Tetragonal Ti5Co11 from first principles

The starting structure is that of Ti5Al11 (P4mm), with Al replaced by Co.

Structure relaxed by PBEsol in the program VASP. Relaxed separately: the machine-learned potential PET-OMat-S.

Computing times, on virtual CPUs of a shared server
Method | k-points | One run
PBEsol (VASP) | 9×9×2 | 8 min on 16 CPUs
PET-OMat-S | n/a | under 1 s on 1 CPU
One run is the wall time to compute the 16-atom cell from scratch, at fixed geometry with those k-points, plus any analysis of its bands, orbitals and charges, which differs between methods.

The density of states is a broadened average over interpolated bands, and can be 20% or more from the value at the Fermi level itself. Bulk Ti5Co11 was computed with parallel spins. At its relaxed geometry under PBEsol, one antiparallel start ends within 15 meV per magnetic atom, so the true order is left open. The k-mesh alone can make changes of about 3% in the density of states, so its trend here is hardly resolved.

The crystal is tetragonal (P4mm). Its primitive cell in POSCAR format:
Ti5Co11
1.0
0 0 3.6247
-3.6247 0 0
0 -14.0084 0
Ti Co
5 11
Direct
0.5 0.5 0.3793
0 0 0.8731
0 0 0.1051
0.5 0.5 0.622
0.5 0.5 0.1456
0.5 0 0.9932
0 0.5 0.5016
0.5 0 0.5016
0 0.5 0.9932
0 0.5 0.2571
0.5 0 0.7479
0.5 0 0.2571
0 0.5 0.7479
0 0 0.6259
0 0 0.3792
0.5 0.5 0.8703

Property | PBEsol | PET-OMat-S
Formation energy (eV/atom) | −0.249 | −0.232
Spin moment per atom (μB) | 0.41 | n/a
Volume per atom (Å³) | 11.50 | 11.95
Bulk modulus (GPa) | n/a | 166
Density of states within 0.4 eV of E_F (states/eV per atom) | 1.16 | n/a

It has no band gap in PBEsol, and the states at the Fermi level are mainly Co d.

At 0 K, PET-OMat-S finds no imaginary vibration in a supercell of 64 atoms.